Relaxed structures: TiNbSi4

A uniaxial stress strained TiNbSi4 along [100]. Positive strain is tensile. Indices refer to the conventional cell of the ordered crystal (F222). The atoms and the rest of the lattice relaxed, so that the only stress is the imposed one.

TiNbSi4 (F222), -1.6% uniaxial strain along [100], relaxed in PBEsol (VASP):
{"group": "F222", "cell": {"a": 4.7, "b": 8.255, "c": 8.616}, "sites": [["Nb", "4b", 0, 0, 0.5], ["Si", "8f", 0, 0.1618, 0], ["Si", "8i", 0.25, 0.0943, 0.25], ["Ti", "4d", 0.25, 0.25, 0.75]]}

TiNbSi4 (F222), -0.8% uniaxial strain along [100], relaxed in PBEsol (VASP):
{"group": "F222", "cell": {"a": 4.739, "b": 8.249, "c": 8.6}, "sites": [["Nb", "4b", 0, 0, 0.5], ["Si", "8f", 0, 0.1618, 0], ["Si", "8i", 0.25, 0.0942, 0.25], ["Ti", "4d", 0.25, 0.25, 0.75]]}

TiNbSi4 (F222), +0.8% uniaxial strain along [100], relaxed in PBEsol (VASP):
{"group": "F222", "cell": {"a": 4.815, "b": 8.24, "c": 8.569}, "sites": [["Nb", "4b", 0, 0, 0.5], ["Si", "8f", 0, 0.1618, 0], ["Si", "8i", 0.25, 0.0938, 0.25], ["Ti", "4d", 0.25, 0.25, 0.75]]}

TiNbSi4 (F222), +1.6% uniaxial strain along [100], relaxed in PBEsol (VASP):
{"group": "F222", "cell": {"a": 4.853, "b": 8.236, "c": 8.555}, "sites": [["Nb", "4b", 0, 0, 0.5], ["Si", "8f", 0, 0.1619, 0], ["Si", "8i", 0.25, 0.0936, 0.25], ["Ti", "4d", 0.25, 0.25, 0.75]]}

TiNbSi4 (F222), +1.6% uniaxial strain along [100], other dimensions held, relaxed in PBEsol (VASP):
{"group": "F222", "cell": {"a": 4.853, "b": 8.244, "c": 8.584}, "sites": [["Nb", "4b", 0, 0, 0.5], ["Si", "8f", 0, 0.1618, 0], ["Si", "8i", 0.25, 0.0937, 0.25], ["Ti", "4d", 0.25, 0.25, 0.75]]}
